Relaxed structures: CaCo2SiSb

In CaCo2SiSb, every Sb atom was replaced by Ga, Sn or Pb. Each began in the structure of CaCo2SiSb, and the atoms and the lattice relaxed within its symmetry.

CaCo2SiSb (I4mm), relaxed in BEEF-vdW (VASP):
{"group": "I4mm", "cell": {"a": 4.035, "c": 10.77}, "sites": [["Ca", "2a", 0, 0, 0.0147], ["Co", "4b", 0, 0.5, 0.2342], ["Sb", "2a", 0, 0, 0.3738], ["Si", "2a", 0, 0, 0.6384]]}

CaCo2SiSb (I4mm), relaxed in r2SCAN+rVV10 (our DFT code):
{"group": "I4mm", "cell": {"a": 3.963, "c": 10.71}, "sites": [["Ca", "2a", 0, 0, 0.0133], ["Co", "4b", 0, 0.5, 0.2349], ["Sb", "2a", 0, 0, 0.3738], ["Si", "2a", 0, 0, 0.6383]]}

CaCo2SiSb (I4mm), relaxed in HISS (our DFT code):
{"group": "I4mm", "cell": {"a": 3.97, "c": 10.529}, "sites": [["Ca", "2a", 0, 0, 0.0147], ["Co", "4b", 0, 0.5, 0.2344], ["Sb", "2a", 0, 0, 0.3715], ["Si", "2a", 0, 0, 0.6403]]}

CaCo2SiGa (I4mm), relaxed in PBEsol (our DFT code):
{"group": "I4mm", "cell": {"a": 3.914, "c": 9.963}, "sites": [["Ca", "2a", 0, 0, 0.0011], ["Co", "4b", 0, 0.5, 0.2425], ["Ga", "2a", 0, 0, 0.3718], ["Si", "2a", 0, 0, 0.6374]]}

CaCo2SiGa (I4mm), relaxed in BEEF-vdW (VASP):
{"group": "I4mm", "cell": {"a": 3.992, "c": 10.077}, "sites": [["Ca", "2a", 0, 0, 0.0022], ["Co", "4b", 0, 0.5, 0.2418], ["Ga", "2a", 0, 0, 0.3716], ["Si", "2a", 0, 0, 0.638]]}

CaCo2SiGa (I4mm), relaxed in r2SCAN+rVV10 (our DFT code):
{"group": "I4mm", "cell": {"a": 3.933, "c": 9.953}, "sites": [["Ca", "2a", 0, 0, 0.0007], ["Co", "4b", 0, 0.5, 0.2427], ["Ga", "2a", 0, 0, 0.3701], ["Si", "2a", 0, 0, 0.6391]]}

CaCo2SiGa (I4mm), relaxed in HSE06 (our DFT code):
{"group": "I4mm", "cell": {"a": 4.001, "c": 9.748}, "sites": [["Ca", "2a", 0, 0, 0.0014], ["Co", "4b", 0, 0.5, 0.2412], ["Ga", "2a", 0, 0, 0.3644], ["Si", "2a", 0, 0, 0.647]]}

CaCo2SiGa (I4mm), relaxed in HISS (our DFT code):
{"group": "I4mm", "cell": {"a": 4.02, "c": 9.574}, "sites": [["Ca", "2a", 0, 0, 0.0011], ["Co", "4b", 0, 0.5, 0.2408], ["Ga", "2a", 0, 0, 0.362], ["Si", "2a", 0, 0, 0.6505]]}

CaCo2SiSn (I4mm), relaxed in PBEsol (our DFT code):
{"group": "I4mm", "cell": {"a": 3.967, "c": 10.666}, "sites": [["Ca", "2a", 0, 0, 0.0151], ["Co", "4b", 0, 0.5, 0.2335], ["Si", "2a", 0, 0, 0.6386], ["Sn", "2a", 0, 0, 0.3745]]}

CaCo2SiSn (I4mm), relaxed in BEEF-vdW (VASP):
{"group": "I4mm", "cell": {"a": 4.041, "c": 10.837}, "sites": [["Ca", "2a", 0, 0, 0.017], ["Co", "4b", 0, 0.5, 0.2327], ["Si", "2a", 0, 0, 0.6389], ["Sn", "2a", 0, 0, 0.3741]]}

CaCo2SiSn (I4mm), relaxed in r2SCAN+rVV10 (our DFT code):
{"group": "I4mm", "cell": {"a": 3.982, "c": 10.682}, "sites": [["Ca", "2a", 0, 0, 0.0146], ["Co", "4b", 0, 0.5, 0.2338], ["Si", "2a", 0, 0, 0.6397], ["Sn", "2a", 0, 0, 0.3734]]}

CaCo2SiSn (I4mm), relaxed in HSE06 (our DFT code):
{"group": "I4mm", "cell": {"a": 4.019, "c": 10.528}, "sites": [["Ca", "2a", 0, 0, 0.0147], ["Co", "4b", 0, 0.5, 0.2329], ["Si", "2a", 0, 0, 0.644], ["Sn", "2a", 0, 0, 0.3706]]}

CaCo2SiSn (I4mm), relaxed in HISS (our DFT code):
{"group": "I4mm", "cell": {"a": 4.034, "c": 10.35}, "sites": [["Ca", "2a", 0, 0, 0.014], ["Co", "4b", 0, 0.5, 0.2327], ["Si", "2a", 0, 0, 0.6468], ["Sn", "2a", 0, 0, 0.3692]]}

CaCo2SiPb (I4mm), relaxed in PBEsol (our DFT code):
{"group": "I4mm", "cell": {"a": 3.962, "c": 11.134}, "sites": [["Ca", "2a", 0, 0, 0.0218], ["Co", "4b", 0, 0.5, 0.2288], ["Pb", "2a", 0, 0, 0.3755], ["Si", "2a", 0, 0, 0.6404]]}

CaCo2SiPb (I4mm), relaxed in BEEF-vdW (VASP):
{"group": "I4mm", "cell": {"a": 4.033, "c": 11.481}, "sites": [["Ca", "2a", 0, 0, 0.0265], ["Co", "4b", 0, 0.5, 0.2268], ["Pb", "2a", 0, 0, 0.374], ["Si", "2a", 0, 0, 0.6412]]}

CaCo2SiPb (I4mm), relaxed in r2SCAN+rVV10 (our DFT code):
{"group": "I4mm", "cell": {"a": 3.978, "c": 11.133}, "sites": [["Ca", "2a", 0, 0, 0.0206], ["Co", "4b", 0, 0.5, 0.2292], ["Pb", "2a", 0, 0, 0.3745], ["Si", "2a", 0, 0, 0.6419]]}

CaCo2SiPb (I4mm), relaxed in HSE06 (our DFT code):
{"group": "I4mm", "cell": {"a": 4.028, "c": 10.926}, "sites": [["Ca", "2a", 0, 0, 0.0213], ["Co", "4b", 0, 0.5, 0.2279], ["Pb", "2a", 0, 0, 0.3718], ["Si", "2a", 0, 0, 0.6464]]}

CaCo2SiPb (I4mm), relaxed in HISS (our DFT code):
{"group": "I4mm", "cell": {"a": 4.047, "c": 10.73}, "sites": [["Ca", "2a", 0, 0, 0.0205], ["Co", "4b", 0, 0.5, 0.2273], ["Pb", "2a", 0, 0, 0.3705], ["Si", "2a", 0, 0, 0.6495]]}

CaCo2SiGa (I4mm), held on the lattice of CaCo2SiSb, relaxed in r2SCAN (our DFT code):
{"group": "I4mm", "cell": {"a": 3.975, "c": 10.771}, "sites": [["Ca", "2a", 0, 0, 0.0041], ["Co", "4b", 0, 0.5, 0.2419], ["Ga", "2a", 0, 0, 0.3608], ["Si", "2a", 0, 0, 0.6466]]}

CaCo2SiGa (I4mm), held on the lattice of CaCo2SiSb, relaxed in PBEsol (our DFT code):
{"group": "I4mm", "cell": {"a": 3.961, "c": 10.626}, "sites": [["Ca", "2a", 0, 0, 0.004], ["Co", "4b", 0, 0.5, 0.2418], ["Ga", "2a", 0, 0, 0.3647], ["Si", "2a", 0, 0, 0.643]]}

CaCo2SiGa (I4mm), held on the lattice of CaCo2SiSb, relaxed in BEEF-vdW (VASP):
{"group": "I4mm", "cell": {"a": 4.035, "c": 10.769}, "sites": [["Ca", "2a", 0, 0, 0.0058], ["Co", "4b", 0, 0.5, 0.2408], ["Ga", "2a", 0, 0, 0.3642], ["Si", "2a", 0, 0, 0.6436]]}

CaCo2SiGa (I4mm), held on the lattice of CaCo2SiSb, relaxed in r2SCAN+rVV10 (our DFT code):
{"group": "I4mm", "cell": {"a": 3.963, "c": 10.71}, "sites": [["Ca", "2a", 0, 0, 0.0036], ["Co", "4b", 0, 0.5, 0.2421], ["Ga", "2a", 0, 0, 0.3622], ["Si", "2a", 0, 0, 0.6453]]}

CaCo2SiGa (I4mm), held on the lattice of CaCo2SiSb, relaxed in HSE06 (our DFT code):
{"group": "I4mm", "cell": {"a": 3.959, "c": 10.696}, "sites": [["Ca", "2a", 0, 0, 0.006], ["Co", "4b", 0, 0.5, 0.2404], ["Ga", "2a", 0, 0, 0.3562], ["Si", "2a", 0, 0, 0.6524]]}

CaCo2SiGa (I4mm), held on the lattice of CaCo2SiSb, relaxed in HISS (our DFT code):
{"group": "I4mm", "cell": {"a": 3.97, "c": 10.532}, "sites": [["Ca", "2a", 0, 0, 0.0056], ["Co", "4b", 0, 0.5, 0.24], ["Ga", "2a", 0, 0, 0.3522], ["Si", "2a", 0, 0, 0.6575]]}
